Monoclinic Fe2GeS2Se from first principles

The starting structure is that of FeAsS (P2_1/c), with As replaced by equal parts of Ge and Se in one ordered arrangement.

Structure relaxed by PBEsol in the program GPAW. Relaxed separately: the machine-learned potential MACE-MPA-0.

Computing times, on virtual CPUs of a shared server
Method | k-points | One run
PBEsol (GPAW) | 5×5×5 | 1.7 min on 6 CPUs
MACE-MPA-0 | n/a | under 1 s on 1 CPU
One run is the wall time to compute the 12-atom cell from scratch, at fixed geometry with those k-points, plus any analysis of its bands, orbitals and charges, which differs between methods.

The properties listed below are for a state with no moment on Fe. The formation energy's elemental references include the S8 molecule.

Property | PBEsol | MACE-MPA-0
Band gap (eV) | 0.34 | n/a
Formation energy (eV/atom) | −0.528 | −0.360
Volume per atom (Å³) | 14.21 | 14.58
Bulk modulus (GPa) | n/a | 110
Harmonic-mean electron mass (m_e) | 1.094 | n/a

In PBEsol the gap is nearly direct; the conduction edge is mainly Fe d.

At 0 K, MACE-MPA-0 finds no imaginary vibration at the zone centre.

Monoclinic, Pc (No. 7), with a = 5.713 Å, b = 5.634 Å, c = 5.729 Å, β = 112.4°
S 2a (0.845, 0.120, 0.176), 2a (0.139, 0.609, 0.324)
Fe 2a (0.211, 0.256, 0.204), 2a (0.791, 0.234, 0.798)
Ge 2a (0.652, 0.388, 0.371)
Se 2a (0.362, 0.119, 0.627)